Relaxed structures: VCr

Films of VCr with (010) faces were cut to different thicknesses. Each has the bulk's composition, and bare surfaces. Indices refer to the conventional cell of the ordered crystal (Cmmm). On the cubic axes of the simpler crystal in which V and Cr aren't told apart, (010) is of the type {110}. The in-plane lattice was held at the bulk's, and all atoms relaxed.

VCr (Cmmm), relaxed in r2SCAN (VASP):
{"group": "Cmmm", "cell": {"a": 2.899, "b": 4.197, "c": 3.989}, "sites": [["Cr", "2c", 0, 0.5, 0.5], ["V", "2a", 0, 0, 0]]}

VCr (Cmmm), relaxed in PBEsol (VASP):
{"group": "Cmmm", "cell": {"a": 2.877, "b": 4.141, "c": 4.0}, "sites": [["Cr", "2c", 0, 0.5, 0.5], ["V", "2a", 0, 0, 0]]}

VCr (Cmmm), relaxed in mBEEF (VASP):
{"group": "Cmmm", "cell": {"a": 2.887, "b": 4.177, "c": 3.959}, "sites": [["Cr", "2c", 0, 0.5, 0.5], ["V", "2a", 0, 0, 0]]}

The (010) surface of VCr (Cmmm), 4.1 Å film, relaxed in r2SCAN (VASP):
4
Lattice="3.989 0 0 0 2.8994 0 0 0 15.0724" pbc="T T F"
V 0 1.45 6.476
Cr 1.995 0 6.677
Cr 1.995 1.45 8.396
V 0 0 8.596

The (010) surface of VCr (Cmmm), 4.1 Å film, relaxed in PBEsol (VASP):
4
Lattice="3.9996 0 0 0 2.8766 0 0 0 15.0724" pbc="T T F"
V 0 1.438 6.502
Cr 2 0 6.67
Cr 2 1.438 8.402
V 0 0 8.57

The (010) surface of VCr (Cmmm), 4.1 Å film, relaxed in mBEEF (VASP):
4
Lattice="3.9568 0 0 0 2.8864 0 0 0 15.0724" pbc="T T F"
V 0 1.443 6.464
Cr 1.978 0 6.687
Cr 1.978 1.443 8.385
V 0 0 8.609

The (010) surface of VCr (Cmmm), 6.2 Å film, relaxed in r2SCAN (VASP):
6
Lattice="3.989 0 0 0 2.8994 0 0 0 17.1447" pbc="T T F"
V 0 1.45 6.435
Cr 1.995 0 6.616
V 0 0 8.572
Cr 1.995 1.45 8.572
Cr 1.995 0 10.529
V 0 1.45 10.71

The (010) surface of VCr (Cmmm), 6.2 Å film, relaxed in PBEsol (VASP):
6
Lattice="3.9996 0 0 0 2.8766 0 0 0 17.1447" pbc="T T F"
V 0 1.438 6.467
Cr 2 0 6.626
V 0 0 8.572
Cr 2 1.438 8.572
Cr 2 0 10.518
V 0 1.438 10.678

The (010) surface of VCr (Cmmm), 6.2 Å film, relaxed in mBEEF (VASP):
6
Lattice="3.9568 0 0 0 2.8864 0 0 0 17.1447" pbc="T T F"
V 0 1.443 6.427
Cr 1.978 0 6.629
V 0 0 8.572
Cr 1.978 1.443 8.572
Cr 1.978 0 10.516
V 0 1.443 10.718

The (010) surface of VCr (Cmmm), 8.3 Å film, relaxed in r2SCAN (VASP):
8
Lattice="3.989 0 0 0 2.8994 0 0 0 19.2171" pbc="T T F"
V 0 1.45 6.457
Cr 1.995 0 6.618
V 0 0 8.554
Cr 1.995 1.45 8.561
Cr 1.995 0 10.657
V 0 1.45 10.663
Cr 1.995 1.45 12.599
V 0 0 12.76

The (010) surface of VCr (Cmmm), 8.3 Å film, relaxed in PBEsol (VASP):
8
Lattice="3.9996 0 0 0 2.8766 0 0 0 19.2171" pbc="T T F"
V 0 1.438 6.495
Cr 2 0 6.647
V 0 0 8.564
Cr 2 1.438 8.572
Cr 2 0 10.645
V 0 1.438 10.653
Cr 2 1.438 12.57
V 0 0 12.722

The (010) surface of VCr (Cmmm), 10.4 Å film, relaxed in r2SCAN (VASP):
10
Lattice="3.989 0 0 0 2.8994 0 0 0 21.2894" pbc="T T F"
V 0 1.45 6.438
Cr 1.995 0 6.597
V 0 0 8.545
Cr 1.995 1.45 8.555
Cr 1.995 0 10.645
V 0 1.45 10.645
V 0 0 12.745
Cr 1.995 1.45 12.734
Cr 1.995 0 14.692
V 0 1.45 14.852

The (010) surface of VCr (Cmmm), 10.4 Å film, relaxed in PBEsol (VASP):
10
Lattice="3.9996 0 0 0 2.8766 0 0 0 21.2894" pbc="T T F"
V 0 1.438 6.494
Cr 2 0 6.64
V 0 0 8.57
Cr 2 1.438 8.577
Cr 2 0 10.645
V 0 1.438 10.645
V 0 0 12.72
Cr 2 1.438 12.712
Cr 2 0 14.65
V 0 1.438 14.795

The (010) surface of VCr (Cmmm), 10.4 Å film, relaxed in mBEEF (VASP):
10
Lattice="3.9568 0 0 0 2.8864 0 0 0 21.2894" pbc="T T F"
V 0 1.443 6.443
Cr 1.978 0 6.609
V 0 0 8.536
Cr 1.978 1.443 8.548
Cr 1.978 0 10.645
V 0 1.443 10.645
Cr 1.978 1.443 12.741
V 0 0 12.754
Cr 1.978 0 14.68
V 0 1.443 14.847
